Relaxed structures: In3GaN4

Biaxial strain was applied to In3GaN4 in the (001) plane. Positive strain is tensile. Indices refer to the conventional cell of the ordered crystal (Pm). The atoms and the rest of the lattice relaxed, so that the only stress is the imposed one.

In3GaN4 (Pm), relaxed in PBE (ABINIT):
{"group": "Pm", "cell": {"a": 5.662, "b": 3.485, "c": 6.069, "beta": 90.07}, "sites": [["Ga", "1a", 0.0025, 0, 0.8352], ["In", "1a", 0.5014, 0, 0.1593], ["In", "1b", 0.0009, 0.5, 0.3343], ["In", "1b", 0.5006, 0.5, 0.6729], ["N", "1a", 0.3511, 0, 0.8316], ["N", "1a", 0.887, 0, 0.1443], ["N", "1b", 0.3849, 0.5, 0.3353], ["N", "1b", 0.8916, 0.5, 0.687]]}

In3GaN4 (Pm), relaxed in PBEsol+D3(BJ) (SIESTA):
{"group": "Pm", "cell": {"a": 5.581, "b": 3.44, "c": 5.996, "beta": 90.13}, "sites": [["Ga", "1a", 0.0019, 0, 0.8347], ["In", "1a", 0.5009, 0, 0.1587], ["In", "1b", 0.5016, 0.5, 0.6737], ["In", "1b", 0, 0.5, 0.3348], ["N", "1a", 0.3507, 0, 0.831], ["N", "1a", 0.8872, 0, 0.1438], ["N", "1b", 0.3853, 0.5, 0.336], ["N", "1b", 0.8924, 0.5, 0.6873]]}

In3GaN4 (Pm), -2% biaxial strain in the (001) plane, relaxed in PBE (ABINIT):
{"group": "Pm", "cell": {"a": 5.549, "b": 3.416, "c": 6.168, "beta": 90.08}, "sites": [["Ga", "1a", 0.0013, 0, 0.8356], ["In", "1a", 0.499, 0, 0.1573], ["In", "1b", 0.4994, 0.5, 0.6711], ["In", "1b", 0.9978, 0.5, 0.3361], ["N", "1a", 0.3531, 0, 0.835], ["N", "1a", 0.8889, 0, 0.141], ["N", "1b", 0.3868, 0.5, 0.3392], ["N", "1b", 0.8938, 0.5, 0.6846]]}

In3GaN4 (Pm), -2% biaxial strain in the (001) plane, relaxed in PBEsol (VASP):
{"group": "Pm", "cell": {"a": 5.476, "b": 3.371, "c": 6.094, "beta": 90.1}, "sites": [["Ga", "1a", 0.0011, 0, 0.8356], ["In", "1a", 0.4986, 0, 0.1571], ["In", "1b", 0.4995, 0.5, 0.6712], ["In", "1b", 0.9973, 0.5, 0.3364], ["N", "1a", 0.3529, 0, 0.8351], ["N", "1a", 0.8892, 0, 0.1404], ["N", "1b", 0.387, 0.5, 0.3396], ["N", "1b", 0.8943, 0.5, 0.6846]]}

In3GaN4 (Pm), -2% biaxial strain in the (001) plane, relaxed in r2SCAN (VASP):
{"group": "Pm", "cell": {"a": 5.485, "b": 3.383, "c": 6.113, "beta": 90.08}, "sites": [["Ga", "1a", 0.0009, 0, 0.8354], ["In", "1a", 0.4984, 0, 0.1572], ["In", "1b", 0.4987, 0.5, 0.6714], ["In", "1b", 0.9975, 0.5, 0.3361], ["N", "1a", 0.3531, 0, 0.8353], ["N", "1a", 0.8896, 0, 0.1406], ["N", "1b", 0.3876, 0.5, 0.3396], ["N", "1b", 0.8942, 0.5, 0.6845]]}

In3GaN4 (Pm), -2% biaxial strain in the (001) plane, relaxed in PBEsol+D3(BJ) (SIESTA):
{"group": "Pm", "cell": {"a": 5.469, "b": 3.371, "c": 6.104, "beta": 90.12}, "sites": [["Ga", "1a", 0.0006, 0, 0.8353], ["In", "1a", 0.4979, 0, 0.1566], ["In", "1b", 0.4998, 0.5, 0.6716], ["In", "1b", 0.9964, 0.5, 0.3368], ["N", "1a", 0.3532, 0, 0.835], ["N", "1a", 0.8896, 0, 0.1401], ["N", "1b", 0.3877, 0.5, 0.3403], ["N", "1b", 0.8949, 0.5, 0.6843]]}

In3GaN4 (Pm), -1% biaxial strain in the (001) plane, relaxed in PBE (ABINIT):
{"group": "Pm", "cell": {"a": 5.605, "b": 3.45, "c": 6.117, "beta": 90.08}, "sites": [["Ga", "1a", 0.0019, 0, 0.8354], ["In", "1a", 0.5003, 0, 0.1583], ["In", "1b", 0.5001, 0.5, 0.672], ["In", "1b", 0.9994, 0.5, 0.3352], ["N", "1a", 0.352, 0, 0.8333], ["N", "1a", 0.8879, 0, 0.1426], ["N", "1b", 0.3857, 0.5, 0.3373], ["N", "1b", 0.8927, 0.5, 0.6858]]}

In3GaN4 (Pm), -1% biaxial strain in the (001) plane, relaxed in PBEsol (VASP):
{"group": "Pm", "cell": {"a": 5.531, "b": 3.405, "c": 6.041, "beta": 90.1}, "sites": [["Ga", "1a", 0.0019, 0, 0.8352], ["In", "1a", 0.5, 0, 0.1582], ["In", "1b", 0.5003, 0.5, 0.6722], ["In", "1b", 0.999, 0.5, 0.3354], ["N", "1a", 0.3518, 0, 0.8332], ["N", "1a", 0.8881, 0, 0.1421], ["N", "1b", 0.3859, 0.5, 0.3376], ["N", "1b", 0.8931, 0.5, 0.686]]}

In3GaN4 (Pm), -1% biaxial strain in the (001) plane, relaxed in r2SCAN (VASP):
{"group": "Pm", "cell": {"a": 5.541, "b": 3.418, "c": 6.06, "beta": 90.08}, "sites": [["Ga", "1a", 0.0016, 0, 0.8352], ["In", "1a", 0.4998, 0, 0.1583], ["In", "1b", 0.4995, 0.5, 0.6723], ["In", "1b", 0.9992, 0.5, 0.3351], ["N", "1a", 0.3519, 0, 0.8334], ["N", "1a", 0.8885, 0, 0.1423], ["N", "1b", 0.3865, 0.5, 0.3376], ["N", "1b", 0.8931, 0.5, 0.6858]]}

In3GaN4 (Pm), -1% biaxial strain in the (001) plane, relaxed in PBEsol+D3(BJ) (SIESTA):
{"group": "Pm", "cell": {"a": 5.525, "b": 3.405, "c": 6.05, "beta": 90.13}, "sites": [["Ga", "1a", 0.0013, 0, 0.835], ["In", "1a", 0.4995, 0, 0.1577], ["In", "1b", 0.5008, 0.5, 0.6726], ["In", "1b", 0.9982, 0.5, 0.3358], ["N", "1a", 0.3518, 0, 0.833], ["N", "1a", 0.8883, 0, 0.1419], ["N", "1b", 0.3865, 0.5, 0.3382], ["N", "1b", 0.8936, 0.5, 0.6858]]}

In3GaN4 (Pm), +1% biaxial strain in the (001) plane, relaxed in PBE (ABINIT):
{"group": "Pm", "cell": {"a": 5.719, "b": 3.52, "c": 6.02, "beta": 90.04}, "sites": [["Ga", "1a", 0.003, 0, 0.8351], ["In", "1a", 0.5025, 0, 0.1603], ["In", "1b", 0.0022, 0.5, 0.3334], ["In", "1b", 0.5011, 0.5, 0.6737], ["N", "1a", 0.3502, 0, 0.8299], ["N", "1a", 0.8862, 0, 0.1461], ["N", "1b", 0.3841, 0.5, 0.3333], ["N", "1b", 0.8907, 0.5, 0.6882]]}

In3GaN4 (Pm), +1% biaxial strain in the (001) plane, relaxed in PBEsol (VASP):
{"group": "Pm", "cell": {"a": 5.643, "b": 3.474, "c": 5.94, "beta": 90.08}, "sites": [["Ga", "1a", 0.003, 0, 0.8348], ["In", "1a", 0.5025, 0, 0.1603], ["In", "1b", 0.002, 0.5, 0.3335], ["In", "1b", 0.5015, 0.5, 0.6741], ["N", "1a", 0.3497, 0, 0.8296], ["N", "1a", 0.8862, 0, 0.1457], ["N", "1b", 0.384, 0.5, 0.3335], ["N", "1b", 0.891, 0.5, 0.6886]]}

In3GaN4 (Pm), +1% biaxial strain in the (001) plane, relaxed in r2SCAN (VASP):
{"group": "Pm", "cell": {"a": 5.653, "b": 3.487, "c": 5.96, "beta": 90.09}, "sites": [["Ga", "1a", 0.0032, 0, 0.8351], ["In", "1a", 0.5021, 0, 0.1603], ["In", "1b", 0.002, 0.5, 0.3334], ["In", "1b", 0.5008, 0.5, 0.674], ["N", "1a", 0.35, 0, 0.8296], ["N", "1a", 0.8864, 0, 0.1459], ["N", "1b", 0.3844, 0.5, 0.3333], ["N", "1b", 0.891, 0.5, 0.6885]]}

In3GaN4 (Pm), +1% biaxial strain in the (001) plane, relaxed in PBEsol+D3(BJ) (SIESTA):
{"group": "Pm", "cell": {"a": 5.637, "b": 3.474, "c": 5.943, "beta": 90.12}, "sites": [["Ga", "1a", 0.0025, 0, 0.8346], ["In", "1a", 0.5022, 0, 0.1596], ["In", "1b", 0.0016, 0.5, 0.334], ["In", "1b", 0.5022, 0.5, 0.6745], ["N", "1a", 0.3496, 0, 0.8289], ["N", "1a", 0.8863, 0, 0.1459], ["N", "1b", 0.3844, 0.5, 0.3337], ["N", "1b", 0.8913, 0.5, 0.6889]]}

In3GaN4 (Pm), +2% biaxial strain in the (001) plane, relaxed in PBE (ABINIT):
{"group": "Pm", "cell": {"a": 5.775, "b": 3.555, "c": 5.975, "beta": 90.0}, "sites": [["Ga", "1a", 0.0035, 0, 0.8351], ["In", "1a", 0.5035, 0, 0.1612], ["In", "1b", 0.0034, 0.5, 0.3326], ["In", "1b", 0.5013, 0.5, 0.6745], ["N", "1a", 0.3494, 0, 0.8283], ["N", "1a", 0.8856, 0, 0.1478], ["N", "1b", 0.3835, 0.5, 0.3313], ["N", "1b", 0.8898, 0.5, 0.6893]]}

In3GaN4 (Pm), +2% biaxial strain in the (001) plane, relaxed in PBEsol (VASP):
{"group": "Pm", "cell": {"a": 5.699, "b": 3.508, "c": 5.893, "beta": 90.06}, "sites": [["Ga", "1a", 0.0035, 0, 0.8347], ["In", "1a", 0.5036, 0, 0.1612], ["In", "1b", 0.0034, 0.5, 0.3327], ["In", "1b", 0.5019, 0.5, 0.6749], ["N", "1a", 0.3489, 0, 0.8278], ["N", "1a", 0.8855, 0, 0.1476], ["N", "1b", 0.3833, 0.5, 0.3313], ["N", "1b", 0.89, 0.5, 0.6898]]}

In3GaN4 (Pm), +2% biaxial strain in the (001) plane, relaxed in r2SCAN (VASP):
{"group": "Pm", "cell": {"a": 5.709, "b": 3.521, "c": 5.912, "beta": 90.07}, "sites": [["Ga", "1a", 0.0039, 0, 0.8351], ["In", "1a", 0.5031, 0, 0.1612], ["In", "1b", 0.0032, 0.5, 0.3326], ["In", "1b", 0.5012, 0.5, 0.6747], ["N", "1a", 0.3492, 0, 0.8278], ["N", "1a", 0.8856, 0, 0.1477], ["N", "1b", 0.3836, 0.5, 0.3311], ["N", "1b", 0.8901, 0.5, 0.6898]]}

In3GaN4 (Pm), +2% biaxial strain in the (001) plane, relaxed in PBEsol+D3(BJ) (SIESTA):
{"group": "Pm", "cell": {"a": 5.693, "b": 3.508, "c": 5.891, "beta": 90.1}, "sites": [["Ga", "1a", 0.003, 0, 0.8344], ["In", "1a", 0.5033, 0, 0.1604], ["In", "1b", 0.0031, 0.5, 0.3332], ["In", "1b", 0.5027, 0.5, 0.6754], ["N", "1a", 0.3487, 0, 0.8269], ["N", "1a", 0.8854, 0, 0.148], ["N", "1b", 0.3835, 0.5, 0.3313], ["N", "1b", 0.8902, 0.5, 0.6904]]}

In3GaN4 (Pm), +2% biaxial strain in the (001) plane, other dimensions held, relaxed in PBE (ABINIT):
{"group": "Pm", "cell": {"a": 5.775, "b": 3.555, "c": 6.069, "beta": 90.07}, "sites": [["Ga", "1a", 0.0034, 0, 0.8356], ["In", "1a", 0.5025, 0, 0.1606], ["In", "1b", 0.0026, 0.5, 0.333], ["In", "1b", 0.5004, 0.5, 0.6736], ["N", "1a", 0.3505, 0, 0.8301], ["N", "1a", 0.8862, 0, 0.1463], ["N", "1b", 0.3841, 0.5, 0.3329], ["N", "1b", 0.8904, 0.5, 0.6878]]}

In3GaN4 (Pm), +2% biaxial strain in the (001) plane, other dimensions held, relaxed in PBEsol (VASP):
{"group": "Pm", "cell": {"a": 5.699, "b": 3.508, "c": 5.991, "beta": 90.1}, "sites": [["Ga", "1a", 0.0033, 0, 0.8353], ["In", "1a", 0.5025, 0, 0.1606], ["In", "1b", 0.0024, 0.5, 0.3331], ["In", "1b", 0.5008, 0.5, 0.6739], ["N", "1a", 0.3501, 0, 0.8298], ["N", "1a", 0.8861, 0, 0.146], ["N", "1b", 0.3841, 0.5, 0.3331], ["N", "1b", 0.8907, 0.5, 0.6882]]}

In3GaN4 (Pm), +2% biaxial strain in the (001) plane, other dimensions held, relaxed in r2SCAN (VASP):
{"group": "Pm", "cell": {"a": 5.709, "b": 3.521, "c": 6.009, "beta": 90.09}, "sites": [["Ga", "1a", 0.0037, 0, 0.8352], ["In", "1a", 0.5021, 0, 0.1608], ["In", "1b", 0.0023, 0.5, 0.3327], ["In", "1b", 0.5001, 0.5, 0.674], ["N", "1a", 0.3504, 0, 0.8301], ["N", "1a", 0.8863, 0, 0.1459], ["N", "1b", 0.3844, 0.5, 0.3332], ["N", "1b", 0.8907, 0.5, 0.688]]}

In3GaN4 (Pm), +2% biaxial strain in the (001) plane, other dimensions held, relaxed in PBEsol+D3(BJ) (SIESTA):
{"group": "Pm", "cell": {"a": 5.693, "b": 3.508, "c": 5.996, "beta": 90.13}, "sites": [["Ga", "1a", 0.0029, 0, 0.835], ["In", "1a", 0.5021, 0, 0.1598], ["In", "1b", 0.0019, 0.5, 0.3337], ["In", "1b", 0.5015, 0.5, 0.6744], ["N", "1a", 0.35, 0, 0.8292], ["N", "1a", 0.8862, 0, 0.146], ["N", "1b", 0.3844, 0.5, 0.3334], ["N", "1b", 0.891, 0.5, 0.6885]]}
